Cs4KH5 (R-3m)

The starting structure is a calculated one from the Alexandria database (agm006083632).

HSE06: hybrid DFT (VASP), gave the structure
r2SCAN: meta-GGA DFT (VASP), relaxed for itself
PET-OMat-S: machine-learned potential, relaxed for itself
PBEsol: plane-wave DFT (VASP), relaxed for itself

Computing times, on virtual CPUs of a shared Intel Xeon server
Method | k-points | One run
HSE06 (VASP) | 4×4×4 | 7.5 min on 16 CPUs
PBEsol (VASP) | 7×7×7 | 3.3 min on 1 CPU
r2SCAN (VASP) | 7×7×7 | 5.8 min on 2 CPUs
N12-SX (VASP) | 4×4×4 | 4.1 min on 16 CPUs
PET-OMat-S | n/a | under 1 s on 1 CPU
One run is the wall time to compute the 10-atom cell from scratch, at fixed geometry with those k-points, plus any analysis of its bands, orbitals and charges, which differs between methods. Semilocal runs correct the energies, forces and stresses of HSE06 (VASP) for a coarse k-mesh, and a single run's time leaves them out.

The HSE06 k-mesh is coarse, which can put its gap about 0.05 eV off.

{"space_group": "R-3m (No. 166, hexagonal axes)", "abc_angstrom": [4.418, 4.418, 54.477], "angles": [90, 90, 120], "sites": [["H", "3b", 0, 0, 0.5], ["H", "6c", 0, 0, 0.0977], ["H", "6c", 0, 0, 0.3049], ["K", "3a", 0, 0, 0], ["Cs", "6c", 0, 0, 0.2011], ["Cs", "6c", 0, 0, 0.3966]]}

Cs has 6 H at 3.17 to 3.18 Å; K has 6 H at 2.98 Å.

Band gap (eV): HSE06 gives 3.35, r2SCAN gives 2.72, PBEsol gives 2.11
Formation energy (eV/atom): HSE06 gives −0.180, r2SCAN gives −0.257, PET-OMat-S gives −0.180, PBEsol gives −0.194
Volume per atom (Å³): HSE06 gives 30.70, r2SCAN gives 30.35, PET-OMat-S gives 31.19, PBEsol gives 28.80
Bulk modulus (GPa): PET-OMat-S gives 10, PBEsol gives 11
Harmonic-mean hole mass (m_e): PBEsol gives 0.65
Shear modulus (GPa): PET-OMat-S gives 7, PBEsol gives 8
Debye temperature from elasticity (K): PET-OMat-S gives 159, PBEsol gives 164

In HSE06 the gap is nearly direct; the valence edge is mainly H s and Cs p; the conduction edge is mainly Cs d. Local-orbital LDA in the program SIESTA disagrees on the formation energy, giving −0.430 eV/atom.

At 0 K, PBEsol finds no imaginary vibration at the zone centre.